Relaxed structures: AlSb

The crystal structure of AlSb was changed from zinc blende to P42/mnm, wurtzite or NiAs type. The composition was held, and the atoms and the lattice relaxed within each structure's symmetry.

AlSb (F-43m), relaxed in PBEsol+D3 (GPAW):
{"group": "F-43m", "cell": {"a": 6.126}, "sites": [["Al", "4a", 0, 0, 0], ["Sb", "4c", 0.25, 0.25, 0.25]]}

AlSb (F-43m), relaxed in TM (VASP):
{"group": "F-43m", "cell": {"a": 6.143}, "sites": [["Al", "4a", 0, 0, 0], ["Sb", "4c", 0.25, 0.25, 0.25]]}

AlSb (P42/mnm), relaxed in AM05 (SIESTA):
{"group": "P4_2/mnm", "cell": {"a": 7.548, "c": 4.391}, "sites": [["Al", "4f", 0.1729, 0.1729, 0], ["Sb", "4g", 0.1847, 0.8153, 0]]}

AlSb (P63/mmc), relaxed in PBEsol+D3 (GPAW):
{"group": "P6_3/mmc", "cell": {"a": 4.075, "c": 6.291}, "sites": [["Al", "2a", 0, 0, 0], ["Sb", "2c", "1/3", "2/3", 0.25]]}

AlSb (P63/mmc), relaxed in TM (VASP):
{"group": "P6_3/mmc", "cell": {"a": 4.087, "c": 6.249}, "sites": [["Al", "2a", 0, 0, 0], ["Sb", "2c", "1/3", "2/3", 0.25]]}

AlSb (P63/mmc), relaxed in AM05 (SIESTA):
{"group": "P6_3/mmc", "cell": {"a": 4.123, "c": 6.305}, "sites": [["Al", "2a", 0, 0, 0], ["Sb", "2c", "1/3", "2/3", 0.25]]}
